Relaxed structures: CdScInO4

Films of CdScInO4 with (11-20) faces were cut to different thicknesses. Each has the bulk's composition, and bare surfaces. Indices refer to the conventional cell of the ordered crystal (R3m). The in-plane lattice was held at the bulk's, and all atoms relaxed.

CdScInO4 (R3m), relaxed in PBE:
{"group": "R3m", "cell": {"a": 3.488, "c": 28.193}, "sites": [["Cd", "3a", 0, 0, 0.224], ["In", "3a", 0, 0, 0.0058], ["O", "3a", 0, 0, 0.1163], ["O", "3a", 0, 0, 0.3019], ["O", "3a", 0, 0, 0.7084], ["O", "3a", 0, 0, 0.859], ["Sc", "3a", 0, 0, 0.7845]]}

The (11-20) surface of CdScInO4 (R3m), 3.5 Å film, relaxed in PBE:
14
Lattice="9.611 0 0 -1.2662 5.908 0 0 0 14.7442" pbc="T T F"
O 0.912 1.434 6.112
Sc 2.911 2.053 6.487
O 4.957 2.156 6.456
O 7.846 4.223 6.624
O 2.177 3.835 6.706
In -0.168 2.93 7.149
Cd 5.767 4.047 7.113
Cd 6.4 1.093 7.632
In -0.801 5.884 7.595
O 2.81 0.881 8.038
O 8.48 1.269 8.12
Sc 2.278 5.007 8.257
O 4.324 5.11 8.288
O 0.279 4.388 8.632

The (11-20) surface of CdScInO4 (R3m), 5.2 Å film, relaxed in PBE:
21
Lattice="9.611 0 0 -1.2662 5.908 0 0 0 16.4885" pbc="T T F"
O 4.989 1.97 6.316
O 0.87 1.415 6.509
Sc 2.955 1.906 6.51
O 2.628 3.77 6.588
Cd 5.646 3.98 6.578
O 7.754 4.477 6.553
In -0.437 2.984 6.726
In 0.143 0.033 8.244
O 3.16 0.895 8.244
Cd 5.985 1.308 8.244
O 8.225 1.665 8.244
O 0.364 4.329 8.244
Sc 2.496 4.805 8.244
O 4.657 5.04 8.244
In -0.437 2.984 9.762
O 2.628 3.77 9.9
Cd 5.646 3.98 9.91
O 7.754 4.477 9.935
O 0.87 1.415 9.98
Sc 2.955 1.906 9.979
O 4.989 1.97 10.173

The (11-20) surface of CdScInO4 (R3m), 7.0 Å film, relaxed in PBE:
28
Lattice="9.611 0 0 -1.2662 5.908 0 0 0 18.2327" pbc="T T F"
O 4.92 2.104 6.231
O 0.885 1.306 6.472
Sc 2.925 1.876 6.478
O 2.292 3.684 6.649
O 7.883 4.442 6.553
Cd 5.799 3.995 6.66
In -0.231 3.005 6.934
Cd 6.033 1.293 8.034
In 0.091 0.02 8.086
O 3.294 0.863 8.186
O 4.566 5.002 8.177
O 8.221 1.7 8.276
Sc 2.434 4.779 8.257
O 0.323 4.333 8.522
O 0.956 1.379 9.71
Sc 3.067 1.825 9.975
O 2.661 3.817 10.047
O 7.587 4.654 9.957
O 5.199 2.048 10.055
In -0.542 2.974 10.146
Cd 5.4 4.247 10.199
In 0.402 0.051 11.299
O 2.926 0.73 11.584
Cd 6.432 1.041 11.572
O 8.517 1.488 11.68
O 0.252 4.26 11.76
Sc 2.292 4.83 11.755
O 4.287 5.058 12.001

The (11-20) surface of CdScInO4 (R3m), 8.7 Å film, relaxed in PBE:
35
Lattice="9.611 0 0 -1.2662 5.908 0 0 0 19.9769" pbc="T T F"
O 4.902 2.094 6.253
O 0.889 1.265 6.548
Sc 2.917 1.847 6.487
O 2.251 3.658 6.59
Cd 5.841 3.977 6.573
O 7.906 4.455 6.585
In -0.203 3.012 6.86
O 4.551 5.026 8.027
Cd 6.048 1.311 8.069
In 0.137 0.025 8.246
O 3.229 0.829 8.21
Sc 2.443 4.751 8.208
O 8.254 1.734 8.279
O 0.35 4.294 8.486
O 0.926 1.302 9.988
Sc 3.01 1.78 9.988
O 5.159 2.057 9.988
In -0.622 2.975 9.988
O 2.775 3.787 9.988
Cd 5.417 4.279 9.988
O 7.58 4.752 9.988
O 0.35 4.294 11.491
In 0.137 0.025 11.731
O 8.254 1.734 11.698
O 3.229 0.829 11.767
Sc 2.443 4.751 11.769
Cd 6.048 1.311 11.908
O 4.551 5.026 11.949
In -0.203 3.012 13.117
O 0.889 1.265 13.429
O 2.251 3.658 13.386
Cd 5.841 3.977 13.404
O 7.906 4.455 13.392
Sc 2.917 1.847 13.49
O 4.902 2.094 13.724
